Relaxed structures from a DFT study of interstitial Co in InP (F-43m)

They can include metastable forms and reference structures, such as a clean host or a free molecule. Learned potentials proposed many of the starting structures, and made any amorphous part.

A periodic cell (CoIn64P64, charge +1, atomic moments summing to 1.9 μB), relaxed in r2SCAN+rVV10:
129
Lattice="-11.7714 0 11.7714 0 11.7714 11.7714 -11.7714 11.7714 0" pbc="T T T"
In -0.031 0.04 0.029
In -2.956 2.955 0.014
In -8.865 8.865 0.036
In -5.892 2.952 2.949
In -8.83 5.896 2.947
In -11.778 8.84 2.946
In -8.844 11.774 2.949
In -2.952 0.014 2.952
In -0.014 2.954 2.955
In -2.953 5.889 2.952
In -5.895 8.834 2.952
P -4.425 4.421 4.424
P -7.362 7.362 4.419
P -10.306 10.3 4.42
P -13.25 13.248 4.428
In -8.831 2.957 5.889
In -2.95 2.952 5.892
In -11.764 5.889 5.884
In -5.893 5.895 5.893
In -14.684 8.829 5.87
In -8.834 8.832 5.891
In -2.953 8.834 5.894
In -11.777 11.771 5.887
In -5.89 11.765 5.889
In -8.835 14.679 5.872
P -7.362 4.421 7.362
P -10.302 7.359 7.359
P -4.419 7.362 7.362
P -13.243 10.298 7.362
P -7.361 10.299 7.36
P -16.199 13.237 7.365
P -10.305 13.235 7.362
P -13.235 16.201 7.362
In -11.781 2.958 8.84
In -5.89 2.956 8.83
In -14.688 5.877 8.832
In -8.833 5.893 8.832
In -2.947 5.896 8.829
In -17.52 8.847 8.813
In -11.768 8.829 8.83
In -5.891 8.832 8.833
In -14.709 11.776 8.826
In -8.832 11.765 8.831
In -2.951 11.775 8.843
In -11.791 14.695 8.822
In -5.873 14.68 8.835
In -8.846 17.479 8.839
In -8.854 0.067 8.854
In -0.04 8.863 8.863
P -10.304 4.423 10.305
P -13.241 7.36 10.304
P -7.359 7.358 10.302
P -16.17 10.322 10.334
P -10.303 10.298 10.303
P -4.421 10.3 10.306
P -13.251 13.237 10.306
P -7.362 13.235 10.305
P -19.128 13.265 10.316
P -10.341 16.143 10.342
P -16.181 16.188 10.296
P -13.252 19.132 10.311
In -8.84 2.958 11.781
In -17.64 5.879 11.762
In -11.775 5.888 11.776
In -5.884 5.888 11.763
In -14.702 8.823 11.785
In -8.83 8.829 11.768
In -2.948 8.839 11.778
In -17.674 11.789 11.788
In -11.771 11.769 11.771
In -5.888 11.771 11.777
In -14.72 14.717 11.772
In -8.822 14.694 11.791
In -11.79 17.67 11.789
P -16.198 7.365 13.242
P -10.302 7.36 13.242
P -13.245 10.305 13.247
P -7.362 10.298 13.244
P -16.186 13.247 13.249
P -4.427 13.248 13.25
P -19.12 16.185 13.238
P -13.25 16.182 13.25
P -7.363 16.2 13.236
P -16.177 19.12 13.235
P -13.25 4.425 13.251
P -19.134 10.308 13.252
P -10.306 13.237 13.251
P -22.077 13.26 13.259
P -10.31 19.132 13.25
P -13.255 22.081 13.255
In -8.831 5.876 14.688
In -11.782 8.824 14.704
In -5.871 8.828 14.684
In -14.719 11.774 14.72
In -8.827 11.775 14.709
In -17.66 14.717 14.719
In -11.773 14.717 14.719
In -14.721 17.653 14.72
P -19.108 19.11 16.15
P -13.243 7.365 16.197
P -16.188 10.299 16.187
P -10.331 10.321 16.175
P -19.124 13.23 16.179
P -13.248 13.247 16.188
P -7.367 13.238 16.197
P -22.054 16.186 16.187
P -16.194 16.187 16.195
P -10.297 16.189 16.181
P -13.234 19.12 16.176
P -16.185 22.052 16.185
In -8.813 8.841 17.527
In -11.762 5.879 17.635
In -5.869 11.766 17.636
In -11.787 11.788 17.674
In -14.718 14.717 17.661
In -17.665 17.658 17.665
P -13.254 10.309 19.133
P -16.18 13.23 19.124
P -10.316 13.265 19.128
P -19.111 16.134 19.11
P -13.237 16.186 19.121
P -16.148 19.11 19.107
P -22.056 19.15 19.181
P -19.167 22.076 19.172
Co -20.21 20.157 20.216
P -13.26 13.261 22.076
P -16.189 16.187 22.055
P -19.179 19.153 22.052
P -22.094 22.112 22.091

A periodic cell (CoIn64P64, charge +1, atomic moments summing to 1.9 μB), relaxed in r2SCAN+rVV10:
129
Lattice="-11.7714 0 11.7714 0 11.7714 11.7714 -11.7714 11.7714 0" pbc="T T T"
In -0.016 0.015 0.017
In -2.949 2.947 0.012
In -8.851 8.85 0.054
In -2.948 0.013 2.948
In -0.013 2.947 2.949
In -8.829 5.889 2.95
In -5.891 8.827 2.948
In -5.891 2.951 2.951
In -2.951 5.889 2.951
In -11.782 8.839 2.955
In -8.839 11.781 2.955
P -4.423 4.423 4.422
P -7.363 7.362 4.418
P -10.306 10.307 4.421
P -13.252 13.252 4.424
In -8.828 2.947 5.891
In -2.951 2.951 5.891
In -11.762 5.883 5.883
In -5.894 5.892 5.894
In -14.694 8.828 5.878
In -8.834 8.833 5.891
In -2.948 8.826 5.891
In -11.779 11.776 5.89
In -5.883 11.76 5.883
In -8.828 14.688 5.879
P -7.363 4.419 7.363
P -10.304 7.359 7.359
P -4.419 7.363 7.363
P -13.246 10.303 7.361
P -7.359 10.304 7.359
P -16.196 13.24 7.36
P -10.304 13.243 7.363
P -13.238 16.195 7.361
In -5.891 2.947 8.828
In -11.782 2.953 8.841
In -14.694 5.879 8.827
In -8.835 5.89 8.835
In -2.95 5.888 8.828
In -17.529 8.833 8.834
In -11.774 8.829 8.831
In -5.892 8.834 8.835
In -14.708 11.782 8.826
In -8.832 11.767 8.832
In -2.955 11.781 8.839
In -11.783 14.705 8.827
In -5.88 14.688 8.827
In -8.832 17.517 8.832
In -8.855 0.051 8.854
In -0.054 8.851 8.852
P -10.309 4.422 10.308
P -13.249 7.363 10.304
P -7.36 7.359 10.304
P -16.17 10.331 10.328
P -10.304 10.3 10.303
P -4.422 10.308 10.306
P -13.245 13.243 10.308
P -7.363 13.244 10.303
P -19.131 13.26 10.313
P -16.183 16.181 10.297
P -10.33 16.168 10.329
P -13.262 19.128 10.314
In -8.841 2.953 11.782
In -11.78 5.89 11.78
In -5.884 5.884 11.763
In -14.711 8.827 11.782
In -8.831 8.829 11.773
In -2.954 8.839 11.781
In -17.67 11.785 11.785
In -11.773 11.767 11.773
In -5.891 11.776 11.779
In -14.717 14.713 11.774
In -8.827 14.706 11.783
In -11.786 17.668 11.786
P -16.198 7.359 13.237
P -10.304 7.362 13.248
P -13.247 10.305 13.248
P -7.363 10.303 13.247
P -16.186 13.246 13.248
P -10.307 13.243 13.245
P -19.12 16.185 13.239
P -13.246 16.181 13.246
P -7.361 16.197 13.238
P -16.184 19.121 13.239
P -13.252 4.423 13.251
P -19.13 10.315 13.26
P -22.079 13.252 13.253
P -4.425 13.252 13.251
P -10.315 19.129 13.261
P -13.252 22.079 13.252
In -8.827 5.879 14.695
In -11.781 8.826 14.712
In -5.878 8.828 14.694
In -14.717 11.774 14.718
In -8.828 11.781 14.709
In -17.655 14.718 14.718
In -11.773 14.712 14.717
In -14.716 17.653 14.716
P -13.238 7.359 16.198
P -16.181 10.294 16.181
P -10.329 10.33 16.17
P -19.118 13.238 16.183
P -13.248 13.247 16.186
P -7.361 13.24 16.196
P -22.051 16.178 16.18
P -16.19 16.192 16.19
P -10.297 16.18 16.182
P -19.113 19.114 16.16
P -13.239 19.12 16.183
P -16.179 22.056 16.179
In -8.834 8.834 17.53
In -23.531 17.63 17.636
In -17.636 23.532 17.636
In -11.785 11.784 17.67
In -14.718 14.719 17.656
In -17.661 17.663 17.662
P -13.261 10.314 19.129
P -16.184 13.239 19.117
P -10.315 13.26 19.13
P -19.11 16.156 19.109
P -13.238 16.184 19.12
P -16.16 19.114 19.113
P -22.072 19.164 19.159
P -19.164 22.071 19.163
Co -20.239 20.207 20.244
P -16.18 16.177 22.049
P -13.252 13.251 22.078
P -19.159 19.163 22.073
P -22.082 22.078 22.082
In -17.634 17.63 23.53

A periodic cell (CoIn64P64, atomic moments summing to 1.1 μB), relaxed in r2SCAN+rVV10:
129
Lattice="-11.7714 0 11.7714 0 11.7714 11.7714 -11.7714 11.7714 0" pbc="T T T"
In -0.037 0.052 0.035
In -2.971 2.979 0.013
In -8.857 8.864 0.023
In -5.902 2.97 2.945
In -8.835 5.896 2.941
In -11.782 8.843 2.942
In -5.893 8.837 2.942
In -8.844 11.781 2.942
In -2.964 0.025 2.962
In -0.016 2.978 2.967
In -2.957 5.91 2.952
P -4.423 4.43 4.421
P -7.365 7.367 4.415
P -10.31 10.309 4.417
P -13.254 13.263 4.428
In -8.831 2.947 5.892
In -2.949 2.967 5.9
In -11.765 5.888 5.88
In -5.894 5.9 5.892
In -14.691 8.827 5.864
In -8.835 8.838 5.886
In -2.943 8.837 5.892
In -11.781 11.78 5.888
In -5.884 11.768 5.882
In -8.83 14.682 5.857
P -7.363 4.423 7.362
P -10.303 7.363 7.356
P -4.417 7.367 7.363
P -13.249 10.303 7.355
P -7.359 10.306 7.357
P -16.2 13.242 7.353
P -10.305 13.246 7.355
P -13.227 16.217 7.357
In -5.893 2.946 8.828
In -11.782 2.953 8.839
In -14.694 5.878 8.824
In -8.835 5.893 8.833
In -2.942 5.897 8.832
In -17.568 8.821 8.789
In -11.775 8.834 8.826
In -5.888 8.839 8.833
In -14.725 11.774 8.823
In -8.83 11.778 8.827
In -2.944 11.78 8.842
In -11.783 14.714 8.823
In -5.86 14.682 8.829
In -8.796 17.491 8.788
In -8.866 0.026 8.866
In -0.024 8.862 8.857
P -10.308 4.425 10.307
P -13.247 7.365 10.3
P -7.358 7.363 10.301
P -16.19 10.306 10.306
P -10.3 10.303 10.296
P -4.419 10.309 10.309
P -13.247 13.238 10.292
P -7.359 13.245 10.303
P -19.138 13.26 10.311
P -16.183 16.185 10.293
P -10.312 16.166 10.31
P -13.255 19.14 10.314
In -8.84 2.953 11.781
In -11.779 5.898 11.777
In -5.882 5.887 11.762
In -14.718 8.834 11.776
In -8.829 8.835 11.771
In -2.945 8.843 11.781
In -17.674 11.775 11.771
In -11.77 11.775 11.766
In -5.89 11.78 11.78
In -14.712 14.713 11.765
In -8.826 14.713 11.781
In -11.769 17.672 11.768
P -16.206 7.365 13.23
P -10.301 7.365 13.245
P -13.239 10.304 13.238
P -7.358 10.303 13.247
P -16.182 13.238 13.233
P -10.296 13.236 13.245
P -19.119 16.183 13.234
P -13.233 16.181 13.232
P -7.361 16.217 13.223
P -16.173 19.12 13.233
P -13.256 4.438 13.254
P -19.138 10.317 13.254
P -22.088 13.277 13.27
P -4.431 13.263 13.252
P -10.314 19.14 13.252
P -13.266 22.096 13.264
In -8.825 5.878 14.692
In -11.776 8.834 14.717
In -5.868 8.827 14.688
In -14.712 11.771 14.712
In -8.826 11.774 14.723
In -17.648 14.712 14.707
In -11.767 14.712 14.711
In -14.709 17.645 14.707
P -19.101 19.111 16.142
P -13.235 7.366 16.2
P -16.184 10.299 16.182
P -10.305 10.305 16.191
P -19.119 13.231 16.168
P -13.235 13.238 16.182
P -7.358 13.245 16.195
P -22.059 16.207 16.198
P -16.183 16.183 16.183
P -10.296 16.185 16.182
P -13.235 19.12 16.171
P -16.193 22.064 16.19
In -8.794 8.817 17.571
In -14.709 14.711 17.648
In -11.772 11.775 17.674
In -23.492 17.704 17.684
In -17.661 17.66 17.659
In -17.674 23.513 17.667
P -13.255 10.315 19.137
P -16.171 13.23 19.118
P -10.312 13.259 19.138
P -19.085 16.105 19.083
P -13.236 16.183 19.119
P -16.143 19.11 19.098
P -22.039 19.179 19.215
P -19.18 22.074 19.185
Co -20.149 20.064 20.141
P -19.218 19.188 22.028
P -13.272 13.278 22.086
P -16.204 16.209 22.057
P -22.118 22.116 22.116
In -17.694 17.706 23.486

A periodic cell (CoIn64P64, charge +2, atomic moments summing to 2.6 μB), relaxed in r2SCAN+rVV10:
129
Lattice="-11.7714 0 11.7714 0 11.7714 11.7714 -11.7714 11.7714 0" pbc="T T T"
In -0.023 0.023 0.02
In -2.947 2.944 0.007
In -5.874 5.874 0.013
In -8.824 8.828 0.137
In -2.942 0.004 2.943
In -5.879 2.943 2.939
In -0.007 2.941 2.945
In -2.946 5.876 2.94
In -8.824 5.879 2.967
In -11.775 8.832 2.968
In -5.878 8.824 2.969
In -8.831 11.775 2.969
P -4.417 4.413 4.418
P -7.356 7.356 4.423
P -10.296 10.296 4.423
P -13.239 13.235 4.418
In -5.865 0.023 5.862
In -2.94 2.941 5.879
In -8.824 2.965 5.879
In -11.767 5.889 5.891
In -5.888 5.885 5.891
In -0.02 5.87 5.865
In -14.69 8.832 5.882
In -8.827 8.825 5.896
In -2.966 8.822 5.882
In -11.766 11.766 5.891
In -5.889 11.765 5.893
In -8.831 14.69 5.883
P -7.358 4.416 7.361
P -10.298 7.353 7.359
P -4.419 7.354 7.361
P -13.234 10.295 7.361
P -7.355 10.295 7.359
P -16.188 13.236 7.371
P -10.296 13.232 7.361
P -13.236 16.188 7.371
In -8.827 0.147 8.831
In -11.779 2.965 8.833
In -5.876 2.964 8.826
In -14.692 5.879 8.833
In -8.828 5.89 8.829
In -2.963 5.877 8.826
In -17.521 8.825 8.834
In -11.761 8.825 8.83
In -5.894 8.823 8.83
In -0.136 8.824 8.83
In -14.689 11.775 8.826
In -8.826 11.759 8.831
In -2.966 11.773 8.834
In -11.774 14.69 8.825
In -5.879 14.689 8.834
In -8.826 17.524 8.831
P -10.297 4.416 10.299
P -13.236 7.356 10.3
P -7.356 7.351 10.301
P -16.156 10.321 10.323
P -10.298 10.296 10.301
P -4.419 10.292 10.299
P -13.241 13.242 10.309
P -7.357 13.232 10.3
P -19.104 13.272 10.325
P -16.181 16.181 10.311
P -10.318 16.155 10.322
P -13.269 19.103 10.324
In -8.832 2.964 11.781
In -11.768 5.885 11.768
In -5.888 5.886 11.768
In -14.69 8.824 11.779
In -8.828 8.824 11.763
In -2.964 8.829 11.779
In -17.647 11.777 11.782
In -11.765 11.765 11.767
In -5.888 11.763 11.769
In -14.71 14.712 11.777
In -8.823 14.689 11.778
In -11.772 17.648 11.78
P -13.24 4.413 13.241
P -16.192 7.37 13.238
P -10.297 7.354 13.237
P -13.242 10.307 13.245
P -7.358 10.292 13.236
P -22.057 13.236 13.241
P -16.182 13.244 13.247
P -10.307 13.241 13.244
P -4.417 13.236 13.241
P -19.117 16.181 13.246
P -13.24 16.183 13.246
P -7.371 16.191 13.238
P -16.183 19.115 13.245
P -13.237 22.055 13.239
P -19.105 10.321 13.274
P -10.319 19.107 13.274
In -8.831 5.876 14.692
In -11.776 8.822 14.69
In -5.878 8.828 14.691
In -14.713 11.774 14.716
In -8.824 11.773 14.69
In -17.651 14.712 14.719
In -11.773 14.712 14.715
In -14.711 17.651 14.717
P -13.242 7.37 16.186
P -16.183 10.307 16.188
P -10.32 10.318 16.158
P -19.119 13.242 16.188
P -13.242 13.242 16.186
P -7.372 13.238 16.187
P -22.057 16.188 16.192
P -16.182 16.183 16.187
P -10.309 16.184 16.186
P -19.104 19.102 16.158
P -13.243 19.119 16.186
P -16.19 22.054 16.191
In -8.827 8.824 17.518
In -11.778 11.774 17.651
In -14.714 14.711 17.656
In -17.648 17.648 17.655
P -13.27 10.318 19.109
P -16.184 13.24 19.122
P -10.322 13.271 19.107
P -19.106 16.155 19.11
P -13.244 16.184 19.12
P -16.156 19.107 19.109
P -22.014 19.177 19.185
P -19.181 22.015 19.185
Co -20.623 20.654 20.574
P -19.188 19.187 22.013
P -22.014 22.015 22.021
P -13.242 13.239 22.058
P -16.192 16.191 22.058

A periodic cell (CoIn64P64, charge +1, atomic moments summing to 1.9 μB), relaxed in r2SCAN+rVV10:
129
Lattice="-11.7714 0 11.7714 0 11.7714 11.7714 -11.7714 11.7714 0" pbc="T T T"
In -8.828 8.824 0.006
In -11.773 11.771 0.004
In -2.947 -0.001 2.946
In -11.786 8.84 2.958
P -4.383 4.394 4.392
P -10.322 10.327 4.41
P -13.242 13.245 4.406
P -7.395 7.368 4.459
Co -8.478 5.46 5.614
In -5.763 5.898 5.865
In -14.726 8.832 5.9
In -2.941 8.823 5.885
In -8.851 8.91 5.903
In -11.784 11.79 5.897
In -14.694 14.706 5.891
In -8.834 14.72 5.892
In -11.77 17.655 5.889
P -7.401 4.406 7.341
P -16.185 13.237 7.342
P -10.311 7.384 7.354
P -4.405 7.367 7.388
P -13.258 10.315 7.36
P -7.356 10.323 7.377
P -10.306 13.25 7.364
P -13.241 16.184 7.362
In -11.79 2.948 8.843
In -14.723 5.895 8.841
In -17.659 8.824 8.838
In -5.902 8.838 8.841
In -11.794 8.861 8.845
In -14.724 11.778 8.844
In -8.839 11.788 8.842
In -2.949 11.769 8.827
In -17.625 14.695 8.835
In -11.775 14.715 8.838
In -14.701 17.648 8.841
In -8.831 17.656 8.832
In -11.771 20.593 8.832
In -8.863 5.911 8.854
In -20.592 11.743 8.852
P -10.31 4.413 10.3
P -13.25 7.366 10.307
P -7.364 7.356 10.301
P -16.197 10.302 10.309
P -10.305 10.312 10.312
P -4.417 10.299 10.303
P -13.248 13.248 10.309
P -7.351 13.245 10.301
P -19.133 13.25 10.296
P -16.19 16.189 10.304
P -10.302 16.185 10.305
P -13.244 19.128 10.307
In -8.83 2.951 11.772
In -11.778 5.892 11.77
In -5.895 5.887 11.777
In -14.721 8.84 11.78
In -8.843 8.824 11.771
In -2.948 8.828 11.774
In -17.661 11.775 11.781
In -11.785 11.777 11.783
In -5.89 11.769 11.774
In -14.718 14.712 11.785
In -8.832 14.707 11.757
In -2.95 14.708 11.776
In -11.779 17.65 11.768
P -13.237 4.406 13.232
P -16.185 7.343 13.246
P -10.306 7.351 13.244
P -7.356 10.281 13.233
P -22.07 13.246 13.237
P -10.286 13.24 13.247
P -19.134 16.187 13.245
P -7.342 16.168 13.225
P -16.189 19.124 13.241
P -10.325 19.137 13.245
P -13.248 22.071 13.244
P -19.138 10.294 13.256
P -13.249 10.303 13.257
P -16.193 13.245 13.254
P -4.422 13.238 13.25
P -13.24 16.19 13.257
In -8.81 17.667 14.621
In -11.767 2.946 14.712
In -14.689 5.884 14.699
In -8.834 5.886 14.718
In -17.637 8.832 14.699
In -11.777 8.822 14.713
In -8.836 11.732 14.698
In -20.603 11.787 14.716
In -14.717 11.779 14.722
In -17.664 14.721 14.72
In -11.76 14.708 14.697
In -5.892 14.708 14.72
In -14.726 17.66 14.72
In -17.661 20.591 14.715
P -13.244 7.351 16.189
P -16.192 10.296 16.2
P -10.305 10.286 16.189
P -19.134 13.249 16.191
P -7.343 13.188 16.165
P -13.231 13.256 16.195
P -22.075 16.185 16.188
P -16.19 16.188 16.191
P -19.132 19.124 16.188
P -13.259 19.138 16.188
P -16.184 22.059 16.182
P -10.283 16.202 16.253
In -11.793 11.742 17.652
In -17.661 11.785 17.661
In -8.856 14.522 17.664
In -14.719 14.721 17.659
In -17.663 17.658 17.663
In -11.826 17.681 17.684
In -20.604 20.59 17.661
In -17.648 23.509 17.665
P -13.252 10.285 19.135
P -16.183 13.245 19.128
P -19.132 16.186 19.134
P -13.256 16.185 19.145
P -22.074 19.123 19.134
P -16.193 19.126 19.136
P -19.132 22.059 19.135
P -10.343 13.187 19.174
In -17.657 14.718 20.597
P -13.251 13.234 22.077
P -16.183 16.179 22.072
P -19.133 19.124 22.078
P -22.076 22.058 22.086
In -17.648 17.657 23.528

A periodic cell (CoIn27P27, charge +1, atomic moments summing to 1.9 μB), relaxed in r2SCAN+rVV10:
55
Lattice="-8.8286 0 8.8286 0 8.8286 8.8286 -8.8286 8.8286 0" pbc="T T T"
In -0.049 2.94 2.921
In -2.992 5.875 2.924
P -4.431 4.34 4.364
P -7.363 7.346 4.425
P -10.329 10.267 4.373
Co -5.484 8.339 5.423
In -2.965 2.897 5.854
In -5.941 5.676 5.864
In -0.01 5.858 5.853
In -8.871 8.845 5.882
In -5.932 11.792 5.87
P -10.323 7.328 7.31
P -4.493 7.351 7.293
P -13.275 10.269 7.32
P -7.414 10.328 7.346
P -10.344 13.23 7.307
P -7.431 4.346 7.366
In -5.902 2.912 8.797
In -8.881 5.877 8.81
In -2.959 5.871 8.784
In -11.786 8.81 8.766
In -5.956 8.848 8.807
In -0.021 8.798 8.788
In -8.889 11.794 8.817
In -2.988 11.769 8.811
In -5.916 14.689 8.772
P -13.247 7.314 10.223
P -10.344 4.399 10.28
P -7.379 7.326 10.257
P -16.244 10.3 10.255
P -10.327 10.264 10.263
P -4.441 10.266 10.263
P -13.272 13.224 10.256
P -7.373 13.228 10.272
P -10.328 16.173 10.262
In -14.722 8.825 11.586
In -5.908 5.872 11.734
In -8.839 8.806 11.721
In -2.979 8.805 11.739
In -5.923 11.727 11.723
In -11.778 11.759 11.706
In -8.852 14.696 11.715
P -10.291 7.31 13.187
P -13.29 10.278 13.235
P -7.39 10.271 13.204
P -16.211 13.226 13.197
P -10.325 13.223 13.203
P -13.275 16.163 13.206
In -11.645 8.829 14.662
In -5.917 8.808 14.672
In -8.867 11.742 14.662
In -11.802 14.703 14.666
P -13.258 13.227 16.147
P -16.211 16.161 16.147
P -10.314 10.301 16.185

A periodic cell (CoIn64P64, charge +1, atomic moments summing to 1.9 μB), relaxed in r2SCAN+rVV10:
129
Lattice="-11.7714 0 11.7714 0 11.7714 11.7714 -11.7714 11.7714 0" pbc="T T T"
In -0.006 0.007 0.009
In -2.946 2.946 0.006
In -0.005 2.945 2.948
In -2.952 5.889 2.953
In -8.846 11.79 2.962
P -4.4 4.366 4.398
P -10.313 10.304 4.414
P -13.235 13.228 4.411
P -7.344 7.376 4.468
Co -5.47 8.373 5.48
In -5.912 5.704 5.9
In -11.778 5.894 5.884
In -14.718 8.831 5.89
In -8.868 8.861 5.918
In -11.777 11.772 5.898
In -14.703 14.679 5.889
In -8.83 14.723 5.895
P -4.461 7.376 7.338
P -13.246 16.186 7.336
P -7.403 4.369 7.407
P -10.309 7.354 7.365
P -13.248 10.299 7.363
P -7.376 10.332 7.373
P -16.19 13.232 7.362
P -10.313 13.257 7.361
In -8.827 0 8.827
In -11.779 2.948 8.836
In -11.774 8.838 8.831
In -14.714 11.77 8.835
In -2.96 11.79 8.85
In -17.653 14.689 8.849
In -11.782 14.726 8.836
In -5.894 14.724 8.833
In -14.695 17.65 8.822
In -8.829 17.658 8.832
In -11.752 20.596 8.844
In -8.852 5.898 8.852
In -5.921 8.862 8.863
In -8.853 11.805 8.851
P -10.311 4.412 10.312
P -13.232 7.346 10.287
P -7.362 7.354 10.309
P -16.19 10.296 10.3
P -10.305 10.304 10.307
P -4.414 10.3 10.311
P -19.142 13.239 10.312
P -13.248 13.245 10.306
P -7.36 13.255 10.313
P -16.194 16.198 10.292
P -10.305 16.192 10.306
P -13.251 19.138 10.3
In -14.699 8.825 11.739
In -8.836 2.948 11.78
In -11.78 5.886 11.78
In -8.83 8.837 11.775
In -17.655 11.777 11.762
In -11.776 11.776 11.777
In -5.897 11.77 11.776
In -14.718 14.722 11.772
In -8.834 14.725 11.781
In -17.656 17.665 11.781
In -11.777 17.662 11.777
In -14.72 20.603 11.786
In -8.838 20.598 11.757
P -16.166 7.337 13.206
P -10.286 7.346 13.234
P -19.161 10.325 13.23
P -13.241 10.275 13.241
P -7.362 10.299 13.25
P -22.077 13.246 13.248
P -16.194 13.24 13.25
P -10.303 13.245 13.249
P -4.409 13.226 13.235
P -19.128 16.186 13.24
P -13.246 16.186 13.248
P -7.333 16.185 13.245
P -13.245 22.073 13.246
P -13.251 4.415 13.254
P -16.189 19.131 13.252
P -10.298 19.138 13.252
In -17.643 8.844 14.577
In -11.739 8.826 14.7
In -5.89 8.832 14.72
In -14.693 11.771 14.688
In -8.835 11.77 14.716
In -17.655 14.732 14.716
In -11.771 14.721 14.719
In -5.889 14.677 14.702
In -20.591 17.659 14.716
In -14.716 17.663 14.716
In -8.819 17.651 14.692
In -11.785 20.602 14.721
In -14.719 23.537 14.72
P -13.204 7.338 16.169
P -16.214 10.303 16.225
P -10.3 10.295 16.193
P -13.251 13.237 16.194
P -7.361 13.232 16.191
P -19.134 13.262 16.181
P -22.06 16.178 16.179
P -16.186 16.194 16.188
P -10.288 16.198 16.192
P -19.127 19.127 16.188
P -13.249 19.131 16.19
P -16.188 22.068 16.189
In -14.566 8.851 17.649
In -17.678 11.831 17.682
In -11.761 11.779 17.656
In -14.714 14.731 17.656
In -8.848 14.69 17.654
In -23.511 17.645 17.66
In -17.658 17.662 17.66
In -20.593 20.599 17.658
In -17.659 23.535 17.659
P -10.311 13.24 19.143
P -16.177 13.263 19.138
P -19.129 16.191 19.132
P -13.236 16.186 19.128
P -22.066 19.131 19.132
P -16.185 19.128 19.128
P -19.13 22.069 19.132
P -13.221 10.328 19.17
In -14.713 17.659 20.591
In -17.656 20.6 20.594
P -13.245 13.246 22.081
P -16.175 16.179 22.062
P -19.128 19.132 22.069
P -22.073 22.085 22.079
In -17.657 17.646 23.512

A periodic cell (CoIn27P27, atomic moments summing to 1.1 μB), relaxed in r2SCAN+rVV10:
55
Lattice="-8.8286 0 8.8286 0 8.8286 8.8286 -8.8286 8.8286 0" pbc="T T T"
In -2.948 5.866 2.943
In -5.899 8.802 2.932
In -8.841 11.723 2.956
P -4.375 4.354 4.415
P -7.318 7.246 4.371
P -10.32 10.12 4.393
Co -8.929 11.204 5.662
In -5.885 0.019 5.878
In -5.86 5.813 5.878
In -8.835 8.586 5.852
In -2.968 8.828 5.873
In -11.692 11.749 5.885
P -7.475 10.346 7.217
P -4.475 7.373 7.331
P -13.22 10.3 7.342
P -7.364 4.376 7.352
P -10.327 7.267 7.382
P -10.319 13.298 7.378
In -6.006 8.868 8.743
In -8.842 5.821 8.846
In -3.013 5.926 8.831
In -11.777 8.809 8.807
In -0.015 8.838 8.827
In -14.713 11.742 8.817
In -8.857 11.78 8.815
In -2.955 11.759 8.823
In -5.895 14.713 8.82
P -4.484 10.284 10.236
P -10.308 4.362 10.326
P -13.239 7.337 10.294
P -7.4 7.353 10.272
P -16.186 10.283 10.301
P -10.321 10.296 10.272
P -13.286 13.242 10.296
P -7.359 13.227 10.28
P -10.316 16.18 10.288
In -3.047 8.791 11.689
In -11.793 11.77 11.737
In -8.856 14.68 11.736
In -5.954 5.876 11.766
In -8.855 8.837 11.751
In -5.889 11.768 11.761
P -10.32 7.362 13.23
P -13.251 10.284 13.209
P -7.368 10.29 13.225
P -10.32 13.218 13.223
P -13.284 16.161 13.234
P -16.237 13.22 13.296
In -8.847 5.942 14.731
In -14.671 11.761 14.696
In -8.843 11.758 14.697
In -11.797 14.693 14.685
P -10.316 10.288 16.174
P -13.247 13.236 16.187
P -16.177 16.21 16.194

A periodic cell (CoIn27P27, charge +1, atomic moments summing to 1.9 μB), relaxed in r2SCAN+rVV10:
55
Lattice="-8.8286 0 8.8286 0 8.8286 8.8286 -8.8286 8.8286 0" pbc="T T T"
In -5.876 5.876 0.057
In -5.894 2.96 2.94
In -8.831 5.9 2.943
In -2.961 5.886 2.942
In -5.897 8.827 2.945
P -4.42 4.409 4.417
P -7.358 7.352 4.418
P -10.297 10.295 4.413
In -5.912 0.103 5.873
In -2.956 2.94 5.868
In -8.838 2.962 5.88
In -11.728 5.88 5.891
In -5.89 5.89 5.88
In -0.136 5.911 5.896
In -8.827 8.829 5.876
In -2.968 8.84 5.883
In -5.871 11.743 5.897
P -7.357 4.41 7.351
P -10.295 7.364 7.358
P -4.418 7.351 7.354
P -13.235 10.292 7.363
P -7.365 10.297 7.351
P -10.321 13.211 7.369
In -8.853 0.033 8.819
In -11.768 2.947 8.832
In -5.9 2.939 8.808
In -8.835 5.885 8.803
In -2.944 5.897 8.816
In -11.77 8.825 8.828
In -5.889 8.839 8.8
In -8.821 11.772 8.826
P -10.305 4.43 10.297
P -13.237 7.365 10.312
P -7.383 7.379 10.263
P -16.185 10.296 10.302
P -10.304 10.302 10.291
P -4.438 10.309 10.29
P -13.221 13.206 10.269
P -7.371 13.236 10.31
P -10.303 16.186 10.302
In -5.872 5.899 11.614
In -8.849 2.956 11.744
In -2.957 8.869 11.741
In -8.837 8.835 11.757
In -11.768 11.767 11.774
P -10.331 7.383 13.221
P -13.249 10.296 13.234
P -7.388 10.318 13.22
P -10.298 13.238 13.231
P -16.16 13.26 13.265
P -13.244 16.149 13.251
Co -15.068 15.052 14.319
P -10.31 10.304 16.169
P -13.244 13.25 16.189
P -16.173 16.137 16.197
